Relaxed structures: ZrSn3S5Se3

In ZrSn3S5Se3, every Zr atom was replaced by Ti or Hf. Each began in the structure of ZrSn3S5Se3, and the atoms and the lattice relaxed within its symmetry.

ZrSn3S5Se3 (R3m), relaxed in PBEsol:
{"group": "R3m", "cell": {"a": 7.435, "c": 18.289}, "sites": [["S", "3a", 0, 0, 0.132], ["S", "3a", 0, 0, 0.6215], ["S", "9b", 0.1697, 0.3394, 0.9592], ["Se", "9b", 0.1724, 0.3447, 0.4575], ["Sn", "9b", 0.0005, 0.5003, 0.876], ["Zr", "3a", 0, 0, 0.3687]]}

ZrSn3S5Se3 (R3m), relaxed in r2SCAN:
{"group": "R3m", "cell": {"a": 7.501, "c": 18.565}, "sites": [["S", "3a", 0, 0, 0.1335], ["S", "3a", 0, 0, 0.6193], ["S", "9b", 0.1722, 0.3443, 0.9577], ["Se", "9b", 0.1703, 0.3406, 0.4587], ["Sn", "9b", 0.0012, 0.5006, 0.876], ["Zr", "3a", 0, 0, 0.3701]]}

TiSn3S5Se3 (R3m), relaxed in PBEsol:
{"group": "R3m", "cell": {"a": 7.426, "c": 17.644}, "sites": [["S", "3a", 0, 0, 0.1296], ["S", "3a", 0, 0, 0.6254], ["S", "9b", 0.1735, 0.3469, 0.9642], ["Se", "9b", 0.1675, 0.335, 0.4532], ["Sn", "9b", 0.1669, 0.3337, 0.2093], ["Ti", "3a", 0, 0, 0.365]]}

TiSn3S5Se3 (R3m), relaxed in r2SCAN:
{"group": "R3m", "cell": {"a": 7.486, "c": 17.934}, "sites": [["S", "3a", 0, 0, 0.1312], ["S", "3a", 0, 0, 0.6224], ["S", "9b", 0.1761, 0.3521, 0.9623], ["Se", "9b", 0.001, 0.5005, 0.1213], ["Sn", "9b", 0.0005, 0.5002, 0.876], ["Ti", "3a", 0, 0, 0.3677]]}

HfSn3S5Se3 (R3m), relaxed in PBEsol:
{"group": "R3m", "cell": {"a": 7.436, "c": 18.205}, "sites": [["Hf", "3a", 0, 0, 0.37], ["S", "3a", 0, 0, 0.1314], ["S", "3a", 0, 0, 0.6215], ["S", "9b", 0.171, 0.3421, 0.9597], ["Se", "9b", 0.172, 0.3439, 0.4567], ["Sn", "9b", 0.0011, 0.5005, 0.876]]}

HfSn3S5Se3 (R3m), relaxed in r2SCAN:
{"group": "R3m", "cell": {"a": 7.5, "c": 18.443}, "sites": [["Hf", "3a", 0, 0, 0.3704], ["S", "3a", 0, 0, 0.133], ["S", "3a", 0, 0, 0.6196], ["S", "9b", 0.1731, 0.3462, 0.9586], ["Se", "9b", 0.1697, 0.3394, 0.4578], ["Sn", "9b", 0.0014, 0.5007, 0.876]]}

TiSn3S5Se3 (R3m), held on the lattice of ZrSn3S5Se3, relaxed in HSE06:
{"group": "R3m", "cell": {"a": 7.49, "c": 18.537}, "sites": [["S", "3a", 0, 0, 0.1354], ["S", "3a", 0, 0, 0.619], ["S", "9b", 0.1786, 0.3572, 0.961], ["Se", "9b", 0.0057, 0.5029, 0.1225], ["Sn", "9b", 0.1667, 0.3333, 0.2093], ["Ti", "3a", 0, 0, 0.3671]]}

TiSn3S5Se3 (R3m), held on the lattice of ZrSn3S5Se3, relaxed in PBEsol:
{"group": "R3m", "cell": {"a": 7.435, "c": 18.289}, "sites": [["S", "3a", 0, 0, 0.1328], ["S", "3a", 0, 0, 0.6226], ["S", "9b", 0.1754, 0.3508, 0.9629], ["Se", "9b", 0.0017, 0.5009, 0.121], ["Sn", "9b", 0.167, 0.3339, 0.2093], ["Ti", "3a", 0, 0, 0.3649]]}

TiSn3S5Se3 (R3m), held on the lattice of ZrSn3S5Se3, relaxed in r2SCAN:
{"group": "R3m", "cell": {"a": 7.501, "c": 18.563}, "sites": [["S", "3a", 0, 0, 0.1344], ["S", "3a", 0, 0, 0.62], ["S", "9b", 0.1777, 0.3553, 0.9612], ["Se", "9b", 0.0042, 0.5021, 0.1224], ["Sn", "9b", 0.1667, 0.3334, 0.2093], ["Ti", "3a", 0, 0, 0.3668]]}
